Relaxed structures: Cu4InGaAl2S8

A uniaxial stress strained Cu4InGaAl2S8 along [100]. Positive strain is tensile. Indices refer to the conventional cell of the ordered crystal (Amm2). On the tetragonal axes of the simpler crystal in which Ga and In aren't told apart, [100] is of the type <110>. The atoms and the rest of the lattice relaxed, so that the only stress is the imposed one.

Cu4InGaAl2S8 (Amm2), relaxed in r2SCAN (VASP):
{"group": "Amm2", "cell": {"a": 7.538, "b": 7.53, "c": 10.735}, "sites": [["Al", "2a", 0, 0, 0.4978], ["Al", "2b", 0.5, 0, 0.0028], ["Cu", "8f", 0.2441, 0.2455, 0.7498], ["Ga", "2a", 0, 0, 0.0002], ["In", "2b", 0.5, 0, 0.4993], ["S", "4c", 0.2328, 0, 0.3672], ["S", "4c", 0.2534, 0, 0.8768], ["S", "4d", 0, 0.2453, 0.6223], ["S", "4e", 0.5, 0.2347, 0.1341]]}

Cu4InGaAl2S8 (Amm2), relaxed in PBEsol (GPAW):
{"group": "Amm2", "cell": {"a": 7.529, "b": 7.524, "c": 10.668}, "sites": [["Al", "2a", 0, 0, 0.4982], ["Al", "2b", 0.5, 0, 0.0021], ["Cu", "8f", 0.2449, 0.2462, 0.7499], ["Ga", "2a", 0, 0, 0.0001], ["In", "2b", 0.5, 0, 0.4995], ["S", "4c", 0.2338, 0, 0.3658], ["S", "4c", 0.2538, 0, 0.8739], ["S", "4d", 0, 0.2449, 0.625], ["S", "4e", 0.5, 0.2353, 0.1354]]}

Cu4InGaAl2S8 (Amm2), -2% uniaxial strain along [100], relaxed in r2SCAN (VASP):
{"group": "Amm2", "cell": {"a": 7.387, "b": 7.532, "c": 10.866}, "sites": [["Al", "2a", 0, 0, 0.4976], ["Al", "2b", 0.5, 0, 0.0031], ["Cu", "8f", 0.2432, 0.2457, 0.7514], ["Ga", "2a", 0, 0, 0.0006], ["In", "2b", 0.5, 0, 0.5011], ["S", "4c", 0.2334, 0, 0.3663], ["S", "4c", 0.2533, 0, 0.8759], ["S", "4d", 0, 0.2449, 0.6207], ["S", "4e", 0.5, 0.2341, 0.1331]]}

Cu4InGaAl2S8 (Amm2), -2% uniaxial strain along [100], relaxed in PBEsol (GPAW):
{"group": "Amm2", "cell": {"a": 7.378, "b": 7.527, "c": 10.802}, "sites": [["Al", "2a", 0, 0, 0.4982], ["Al", "2b", 0.5, 0, 0.0025], ["Cu", "8f", 0.2443, 0.2463, 0.7516], ["Ga", "2a", 0, 0, 0.0006], ["In", "2b", 0.5, 0, 0.5011], ["S", "4c", 0.2343, 0, 0.3649], ["S", "4c", 0.2538, 0, 0.873], ["S", "4d", 0, 0.2446, 0.6235], ["S", "4e", 0.5, 0.2348, 0.1343]]}

Cu4InGaAl2S8 (Amm2), -1% uniaxial strain along [100], relaxed in r2SCAN (VASP):
{"group": "Amm2", "cell": {"a": 7.463, "b": 7.53, "c": 10.801}, "sites": [["Al", "2a", 0, 0, 0.4976], ["Al", "2b", 0.5, 0, 0.0031], ["Cu", "8f", 0.2434, 0.2455, 0.7506], ["Ga", "2a", 0, 0, 0.0004], ["In", "2b", 0.5, 0, 0.5002], ["S", "4c", 0.2331, 0, 0.3667], ["S", "4c", 0.2534, 0, 0.8764], ["S", "4d", 0, 0.2451, 0.6214], ["S", "4e", 0.5, 0.2344, 0.1336]]}

Cu4InGaAl2S8 (Amm2), -1% uniaxial strain along [100], relaxed in PBEsol (GPAW):
{"group": "Amm2", "cell": {"a": 7.454, "b": 7.525, "c": 10.735}, "sites": [["Al", "2a", 0, 0, 0.4982], ["Al", "2b", 0.5, 0, 0.0023], ["Cu", "8f", 0.2447, 0.2462, 0.7507], ["Ga", "2a", 0, 0, 0.0004], ["In", "2b", 0.5, 0, 0.5003], ["S", "4c", 0.234, 0, 0.3653], ["S", "4c", 0.2538, 0, 0.8735], ["S", "4d", 0, 0.2448, 0.6242], ["S", "4e", 0.5, 0.2351, 0.1349]]}

Cu4InGaAl2S8 (Amm2), +1% uniaxial strain along [100], relaxed in r2SCAN (VASP):
{"group": "Amm2", "cell": {"a": 7.613, "b": 7.531, "c": 10.668}, "sites": [["Al", "2a", 0, 0, 0.4979], ["Al", "2b", 0.5, 0, 0.0025], ["Cu", "8f", 0.2448, 0.2456, 0.749], ["Ga", "2a", 0, 0, 0], ["In", "2b", 0.5, 0, 0.4985], ["S", "4c", 0.2325, 0, 0.3677], ["S", "4c", 0.2534, 0, 0.8772], ["S", "4d", 0, 0.2454, 0.6231], ["S", "4e", 0.5, 0.2348, 0.1345]]}

Cu4InGaAl2S8 (Amm2), +1% uniaxial strain along [100], relaxed in PBEsol (GPAW):
{"group": "Amm2", "cell": {"a": 7.604, "b": 7.524, "c": 10.599}, "sites": [["Al", "2a", 0, 0, 0.4982], ["Al", "2b", 0.5, 0, 0.0019], ["Cu", "8f", 0.2452, 0.2462, 0.7491], ["Ga", "2a", 0, 0, 0.9998], ["In", "2b", 0.5, 0, 0.4988], ["S", "4c", 0.2336, 0, 0.3662], ["S", "4c", 0.2538, 0, 0.8744], ["S", "4d", 0, 0.245, 0.6258], ["S", "4e", 0.5, 0.2355, 0.136]]}

Cu4InGaAl2S8 (Amm2), +2% uniaxial strain along [100], relaxed in r2SCAN (VASP):
{"group": "Amm2", "cell": {"a": 7.689, "b": 7.532, "c": 10.601}, "sites": [["Al", "2a", 0, 0, 0.4978], ["Al", "2b", 0.5, 0, 0.0023], ["Cu", "8f", 0.2451, 0.2456, 0.7484], ["Ga", "2a", 0, 0, 0.9998], ["In", "2b", 0.5, 0, 0.4976], ["S", "4c", 0.2323, 0, 0.3681], ["S", "4c", 0.2535, 0, 0.8777], ["S", "4d", 0, 0.2454, 0.6238], ["S", "4e", 0.5, 0.2351, 0.1349]]}

Cu4InGaAl2S8 (Amm2), +2% uniaxial strain along [100], relaxed in PBEsol (GPAW):
{"group": "Amm2", "cell": {"a": 7.68, "b": 7.525, "c": 10.531}, "sites": [["Al", "2a", 0, 0, 0.4981], ["Al", "2b", 0.5, 0, 0.0017], ["Cu", "8f", 0.2454, 0.2461, 0.7484], ["Ga", "2a", 0, 0, 0.9996], ["In", "2b", 0.5, 0, 0.4981], ["S", "4c", 0.2335, 0, 0.3666], ["S", "4c", 0.2539, 0, 0.8748], ["S", "4d", 0, 0.2451, 0.6265], ["S", "4e", 0.5, 0.2357, 0.1366]]}

Cu4InGaAl2S8 (Amm2), +2% uniaxial strain along [100], other dimensions held, relaxed in r2SCAN (VASP):
{"group": "Amm2", "cell": {"a": 7.689, "b": 7.53, "c": 10.735}, "sites": [["Al", "2a", 0, 0, 0.4976], ["Al", "2b", 0.5, 0, 0.0025], ["Cu", "8f", 0.245, 0.2456, 0.7484], ["Ga", "2a", 0, 0, 0], ["In", "2b", 0.5, 0, 0.4976], ["S", "4c", 0.2323, 0, 0.3684], ["S", "4c", 0.2535, 0, 0.8781], ["S", "4d", 0, 0.2453, 0.6234], ["S", "4e", 0.5, 0.2352, 0.1345]]}

Cu4InGaAl2S8 (Amm2), +2% uniaxial strain along [100], other dimensions held, relaxed in PBEsol (GPAW):
{"group": "Amm2", "cell": {"a": 7.68, "b": 7.524, "c": 10.668}, "sites": [["Al", "2a", 0, 0, 0.4979], ["Al", "2b", 0.5, 0, 0.0019], ["Cu", "8f", 0.2453, 0.2462, 0.7485], ["Ga", "2a", 0, 0, 0.9996], ["In", "2b", 0.5, 0, 0.4981], ["S", "4c", 0.2335, 0, 0.3669], ["S", "4c", 0.2539, 0, 0.8751], ["S", "4d", 0, 0.245, 0.6261], ["S", "4e", 0.5, 0.2358, 0.1362]]}
